Relaxed structures: In2Ga4P3Sb3

One point defect at a time was put into In2Ga4P3Sb3: P vacancy (next to 1 Ga and 3 In); In vacancy (next to 3 P and 1 Sb). The perfect cell has 48 atoms. Its lattice was held, and the atoms relaxed.

In2Ga4P3Sb3 (P3m1), relaxed in r2SCAN:
{"group": "P3m1", "cell": {"a": 4.199, "c": 20.711}, "sites": [["Ga", "1a", 0, 0, 0.3328], ["Ga", "1a", 0, 0, 0.8439], ["Ga", "1b", "1/3", "2/3", 0.9895], ["Ga", "1c", "2/3", "1/3", 0.6705], ["In", "1b", "1/3", "2/3", 0.4879], ["In", "1c", "2/3", "1/3", 0.1786], ["P", "1a", 0, 0, 0.4472], ["P", "1a", 0, 0, 0.958], ["P", "1c", "2/3", "1/3", 0.301], ["Sb", "1b", "1/3", "2/3", 0.1178], ["Sb", "1b", "1/3", "2/3", 0.6247], ["Sb", "1c", "2/3", "1/3", 0.7979]]}

In2Ga4P3Sb3 (P3m1), relaxed in PBEsol:
{"group": "P3m1", "cell": {"a": 4.18, "c": 20.628}, "sites": [["Ga", "1a", 0, 0, 0.0106], ["Ga", "1b", "1/3", "2/3", 0.3296], ["Ga", "1c", "2/3", "1/3", 0.1559], ["Ga", "1c", "2/3", "1/3", 0.6674], ["In", "1a", 0, 0, 0.5122], ["In", "1b", "1/3", "2/3", 0.8211], ["P", "1b", "1/3", "2/3", 0.6987], ["P", "1c", "2/3", "1/3", 0.0416], ["P", "1c", "2/3", "1/3", 0.5529], ["Sb", "1a", 0, 0, 0.3757], ["Sb", "1a", 0, 0, 0.8822], ["Sb", "1b", "1/3", "2/3", 0.2022]]}

In2Ga4P3Sb3 (P3m1), relaxed in r2SCAN+rVV10:
{"group": "P3m1", "cell": {"a": 4.181, "c": 20.632}, "sites": [["Ga", "1a", 0, 0, 0.0106], ["Ga", "1b", "1/3", "2/3", 0.3294], ["Ga", "1c", "2/3", "1/3", 0.156], ["Ga", "1c", "2/3", "1/3", 0.6673], ["In", "1a", 0, 0, 0.512], ["In", "1b", "1/3", "2/3", 0.8213], ["P", "1b", "1/3", "2/3", 0.6988], ["P", "1c", "2/3", "1/3", 0.0419], ["P", "1c", "2/3", "1/3", 0.5528], ["Sb", "1a", 0, 0, 0.3754], ["Sb", "1a", 0, 0, 0.8824], ["Sb", "1b", "1/3", "2/3", 0.2021]]}

A neutral P vacancy (next to 1 Ga and 3 In) in In2Ga4P3Sb3 (P3m1), 48-atom cell, spin-polarized, relaxed in r2SCAN:
{"group": "P3m1", "cell": {"a": 8.398, "c": 20.711}, "sites": [["Ga", "1a", 0, 0, 0.3559], ["Ga", "1a", 0, 0, 0.8438], ["Ga", "1b", "1/3", "2/3", 0.6636], ["Ga", "1c", "2/3", "1/3", 0.9917], ["Ga", "3d", 0.0014, 0.5007, 0.8435], ["Ga", "3d", 0.1666, 0.3332, 0.9901], ["Ga", "3d", 0.3307, 0.1654, 0.6683], ["Ga", "3d", 0.5024, 0.0047, 0.3352], ["In", "1b", "1/3", "2/3", 0.1813], ["In", "1c", "2/3", "1/3", 0.485], ["In", "3d", 0.1516, 0.3032, 0.4769], ["In", "3d", 0.3292, 0.1646, 0.1837], ["P", "1a", 0, 0, 0.958], ["P", "1b", "1/3", "2/3", 0.3031], ["P", "3d", 0.0026, 0.5013, 0.4485], ["P", "3d", 0.3309, 0.1655, 0.3062], ["P", "3d", 0.5001, 0.0001, 0.9582], ["Sb", "1b", "1/3", "2/3", 0.7942], ["Sb", "1c", "2/3", "1/3", 0.1221], ["Sb", "1c", "2/3", "1/3", 0.6231], ["Sb", "3d", 0.1646, 0.3292, 0.6178], ["Sb", "3d", 0.1664, 0.3327, 0.119], ["Sb", "3d", 0.333, 0.1665, 0.7963]]}

A neutral P vacancy (next to 1 Ga and 3 In) in In2Ga4P3Sb3 (P3m1), 48-atom cell, spin-polarized, relaxed in PBEsol:
{"group": "P3m1", "cell": {"a": 8.361, "c": 20.628}, "sites": [["Ga", "1a", 0, 0, 0.9917], ["Ga", "1b", "1/3", "2/3", 0.3554], ["Ga", "1b", "1/3", "2/3", 0.8438], ["Ga", "1c", "2/3", "1/3", 0.6621], ["Ga", "3d", 0.0001, 0.5001, 0.9899], ["Ga", "3d", 0.168, 0.336, 0.668], ["Ga", "3d", 0.3295, 0.1647, 0.3356], ["Ga", "3d", 0.3351, 0.1676, 0.8434], ["In", "1a", 0, 0, 0.4841], ["In", "1c", "2/3", "1/3", 0.1821], ["In", "3d", 0.0363, 0.5181, 0.4759], ["In", "3d", 0.169, 0.338, 0.1848], ["P", "1b", "1/3", "2/3", 0.9584], ["P", "1c", "2/3", "1/3", 0.3039], ["P", "3d", 0.1681, 0.3363, 0.3075], ["P", "3d", 0.3332, 0.1666, 0.9584], ["P", "3d", 0.3375, 0.1688, 0.4493], ["Sb", "1a", 0, 0, 0.1227], ["Sb", "1a", 0, 0, 0.6222], ["Sb", "1c", "2/3", "1/3", 0.7931], ["Sb", "3d", 0.0007, 0.5004, 0.1192], ["Sb", "3d", 0.005, 0.5025, 0.6166], ["Sb", "3d", 0.1669, 0.3338, 0.796]]}

A neutral P vacancy (next to 1 Ga and 3 In) in In2Ga4P3Sb3 (P3m1), 48-atom cell, spin-polarized, relaxed in r2SCAN+rVV10:
{"group": "P3m1", "cell": {"a": 8.361, "c": 20.632}, "sites": [["Ga", "1a", 0, 0, 0.356], ["Ga", "1a", 0, 0, 0.8437], ["Ga", "1b", "1/3", "2/3", 0.6628], ["Ga", "1c", "2/3", "1/3", 0.9919], ["Ga", "3d", 0.0015, 0.5008, 0.8433], ["Ga", "3d", 0.1666, 0.3332, 0.99], ["Ga", "3d", 0.3307, 0.1653, 0.6683], ["Ga", "3d", 0.502, 0.0041, 0.3356], ["In", "1b", "1/3", "2/3", 0.1814], ["In", "1c", "2/3", "1/3", 0.4849], ["In", "3d", 0.1497, 0.2994, 0.4765], ["In", "3d", 0.3286, 0.1643, 0.184], ["P", "1a", 0, 0, 0.9581], ["P", "1b", "1/3", "2/3", 0.3033], ["P", "3d", 0.0036, 0.5018, 0.449], ["P", "3d", 0.33, 0.165, 0.3067], ["P", "3d", 0.5, 0.0001, 0.9583], ["Sb", "1b", "1/3", "2/3", 0.7936], ["Sb", "1c", "2/3", "1/3", 0.1224], ["Sb", "1c", "2/3", "1/3", 0.6229], ["Sb", "3d", 0.1644, 0.3287, 0.6173], ["Sb", "3d", 0.1664, 0.3327, 0.1189], ["Sb", "3d", 0.3329, 0.1665, 0.7961]]}

A neutral In vacancy (next to 3 P and 1 Sb) in In2Ga4P3Sb3 (P3m1), 48-atom cell, spin-polarized, relaxed in r2SCAN:
{"group": "P3m1", "cell": {"a": 8.398, "c": 20.711}, "sites": [["Ga", "1a", 0, 0, 0.9892], ["Ga", "1b", "1/3", "2/3", 0.3371], ["Ga", "1b", "1/3", "2/3", 0.8417], ["Ga", "1c", "2/3", "1/3", 0.668], ["Ga", "3d", 0.0005, 0.5002, 0.9888], ["Ga", "3d", 0.1569, 0.3138, 0.6673], ["Ga", "3d", 0.3331, 0.1665, 0.8436], ["Ga", "3d", 0.3332, 0.1666, 0.3406], ["In", "1c", "2/3", "1/3", 0.1833], ["In", "3d", 0.1668, 0.3336, 0.1829], ["In", "3d", 0.5055, 0.011, 0.4831], ["P", "1b", "1/3", "2/3", 0.4502], ["P", "1b", "1/3", "2/3", 0.9564], ["P", "1c", "2/3", "1/3", 0.3044], ["P", "3d", 0.1667, 0.3334, 0.3039], ["P", "3d", 0.31, 0.155, 0.4524], ["P", "3d", 0.3333, 0.1667, 0.9578], ["Sb", "1a", 0, 0, 0.1182], ["Sb", "1a", 0, 0, 0.6015], ["Sb", "1c", "2/3", "1/3", 0.796], ["Sb", "3d", 0.0036, 0.5018, 0.6222], ["Sb", "3d", 0.1658, 0.3316, 0.795], ["Sb", "3d", 0.5, 0.0001, 0.1179]]}

A neutral In vacancy (next to 3 P and 1 Sb) in In2Ga4P3Sb3 (P3m1), 48-atom cell, spin-polarized, relaxed in PBEsol:
{"group": "P3m1", "cell": {"a": 8.361, "c": 20.628}, "sites": [["Ga", "1a", 0, 0, 0.6673], ["Ga", "1b", "1/3", "2/3", 0.9892], ["Ga", "1c", "2/3", "1/3", 0.3381], ["Ga", "1c", "2/3", "1/3", 0.8395], ["Ga", "3d", 0.0258, 0.5129, 0.6649], ["Ga", "3d", 0.167, 0.334, 0.8434], ["Ga", "3d", 0.1673, 0.3346, 0.3425], ["Ga", "3d", 0.3342, 0.1671, 0.9884], ["In", "1a", 0, 0, 0.1855], ["In", "3d", 0.3197, 0.1599, 0.4826], ["In", "3d", 0.5002, 0.0005, 0.1844], ["P", "1a", 0, 0, 0.307], ["P", "1c", "2/3", "1/3", 0.4515], ["P", "1c", "2/3", "1/3", 0.9552], ["P", "3d", 0.0001, 0.5, 0.3056], ["P", "3d", 0.1668, 0.3336, 0.9579], ["P", "3d", 0.1819, 0.3638, 0.455], ["Sb", "1a", 0, 0, 0.7955], ["Sb", "1b", "1/3", "2/3", 0.1187], ["Sb", "1b", "1/3", "2/3", 0.5925], ["Sb", "3d", 0.0035, 0.5018, 0.7932], ["Sb", "3d", 0.3328, 0.1664, 0.1182], ["Sb", "3d", 0.3377, 0.1689, 0.6214]]}

A neutral In vacancy (next to 3 P and 1 Sb) in In2Ga4P3Sb3 (P3m1), 48-atom cell, spin-polarized, relaxed in r2SCAN+rVV10:
{"group": "P3m1", "cell": {"a": 8.361, "c": 20.632}, "sites": [["Ga", "1a", 0, 0, 0.9892], ["Ga", "1b", "1/3", "2/3", 0.3374], ["Ga", "1b", "1/3", "2/3", 0.841], ["Ga", "1c", "2/3", "1/3", 0.668], ["Ga", "3d", 0.0006, 0.5003, 0.9886], ["Ga", "3d", 0.1561, 0.3121, 0.6667], ["Ga", "3d", 0.3326, 0.1663, 0.3412], ["Ga", "3d", 0.3329, 0.1664, 0.8436], ["In", "1c", "2/3", "1/3", 0.1839], ["In", "3d", 0.1669, 0.3337, 0.1832], ["In", "3d", 0.506, 0.0119, 0.4831], ["P", "1b", "1/3", "2/3", 0.4506], ["P", "1b", "1/3", "2/3", 0.9561], ["P", "1c", "2/3", "1/3", 0.3052], ["P", "3d", 0.1667, 0.3333, 0.3043], ["P", "3d", 0.3067, 0.1533, 0.4532], ["P", "3d", 0.3333, 0.1666, 0.9578], ["Sb", "1a", 0, 0, 0.1181], ["Sb", "1a", 0, 0, 0.5992], ["Sb", "1c", "2/3", "1/3", 0.7959], ["Sb", "3d", 0.0038, 0.5019, 0.622], ["Sb", "3d", 0.1655, 0.3311, 0.7945], ["Sb", "3d", 0.5001, 0.0002, 0.1178]]}
